Crystal record: Ba3Y4O9 (R-3)

This crystal was built from Ba3Sc4O9 (R-3; itself a constructed crystal) by replacing Sc by In, then replacing In by Y.

How was it computed?
We optimised the atoms and lattice with plane-wave r2SCAN in our DFT code, keeping the symmetry. We then ran G0W0@HSE06 (VASP) on the result. For comparison we relaxed it with PBEsol (our DFT code).

Computing times, on virtual CPUs of a shared AMD EPYC server
Method | k-points | One run
r2SCAN (our DFT code) | 5×5×5 | 88 s on 1 CPU
PBEsol (our DFT code) | 5×5×5 | 42 s on 1 CPU
r2SCAN+rVV10 (VASP) | 5×5×5 | not given
mTASK (VASP) | 5×5×5 | not given
HSE06 (our DFT code) | 3×3×3 | 40 s on 2 CPUs
PBE0-1/3 (our DFT code) | 3×3×3 | 43 s on 2 CPUs
G0W0@HSE06 (VASP) | 2×2×2 | not given
evGW0@r2SCAN (VASP) | 2×2×2 | not given
One run is the wall time to compute the 16-atom cell from scratch, at fixed geometry with those k-points, plus any analysis of its bands, orbitals and charges, which differs between methods.

A machine-learned potential finds that this structure, once disturbed, distorts and gains at least 6 meV per atom. The G0W0@HSE06 gap is rough, as its basis and k-mesh aren't fully converged.

What does the calculation predict?
Method | Band gap (eV) | Formation energy (eV/atom) | Volume per atom (Å³) | Bulk modulus (GPa)
r2SCAN | 4.17 | −3.474 | 17.07 | n/a
G0W0@HSE06 | 5.22 | n/a | n/a | n/a
PBEsol | 3.63 | −3.267 | 16.70 | 113

In r2SCAN the gap is direct; the valence edge is mainly O p. The self-consistent evGW0@r2SCAN in the program VASP gives a band gap of 4.99 eV.

What has been measured?
A sample of this composition has been made, with a cell that fits R3 (Szymanik, 1996).

What is known of its stability?
At 0 K, r2SCAN finds it unstable, with imaginary vibration at the zone centre (down to 134i cm⁻¹).

Where are the atoms?
{"space_group": "R-3 (No. 148, hexagonal axes)", "abc_angstrom": [6.098, 6.098, 25.448], "angles": [90, 90, 120], "sites": [["O", "9e", 0, 0.5, 0], ["O", "18f", 0.3182, 0.0845, 0.2215], ["Y", "6c", 0, 0, 0.1567], ["Y", "6c", 0, 0, 0.2811], ["Ba", "3a", 0, 0, 0], ["Ba", "6c", 0, 0, 0.4175]]}